Computed properties of AlScGa6N8 (C2/m)

This crystal was derived from YInGa6N8 (C2/m; itself made from YSc3N4 by substitution) by replacing In by Sc, then replacing Y by Al.

Method
Our DFT code relaxed the cell in r2SCAN, with our DFT code's soft PAW datasets, plane waves to 500 eV, Gaussian smearing of 0.02 eV. A copy was also relaxed with PBEsol (our DFT code) and the machine-learned potential PET-OMat-S.

Computing times, on virtual CPUs of a shared Intel Xeon (Granite Rapids) server
Method | k-points | One run
r2SCAN (our DFT code) | 7×7×3 | 2.8 min on 1 CPU
r2SCAN (VASP) | 7×7×3 | not given
PBEsol (our DFT code) | 7×7×3 | 85 s on 1 CPU
PET-OMat-S | n/a | under 1 s on 1 CPU
One run is the wall time to compute the 16-atom cell from scratch, at fixed geometry with those k-points, plus any analysis of its bands, orbitals and charges, which differs between methods.

Properties
Property | Method and value
Band gap (eV) | r2SCAN gives 1.17, PBEsol gives 0.59
Formation energy (eV/atom) | r2SCAN gives −0.559, PBEsol gives −0.519, PET-OMat-S gives −0.411
Volume per atom (Å³) | r2SCAN gives 9.53, PBEsol gives 9.52, PET-OMat-S gives 9.87
Bulk modulus (GPa) | PET-OMat-S gives 205
Harmonic-mean electron mass (m_e) | r2SCAN gives 0.234, PBEsol gives 0.220

In r2SCAN the gap is indirect; the valence edge is mainly N p; the conduction edge is mainly Ga s.

Stability
At 0 K, PET-OMat-S finds no imaginary vibration in a supercell of 64 atoms.

Structure
The crystal is monoclinic (C2/m). Its primitive cell in extended XYZ format, in Å:
16
Lattice="4.705 -2.1439 0.0048 4.705 2.1439 0.0048 -3.7985 0 7.5508" pbc="T T T"
N 4.705 0 0.005
N 3.664 0 6.584
N 6.596 0 5.564
N -0.045 0 4.716
N 2.806 0 3.78
N 5.656 0 2.844
N -0.984 0 1.996
N 1.948 0 0.976
Ga -0.974 0 6.584
Ga 1.863 0 5.634
Ga 4.679 0 4.702
Ga 0.933 0 2.858
Ga 3.749 0 1.927
Ga 6.586 0 0.976
Al -1.899 0 3.775
Sc 0 0 0

Sc has 6 N at 2.14 to 2.23 Å; Al has 6 N at 2.00 to 2.14 Å; Ga has 6 N at 2.04 to 2.15 Å.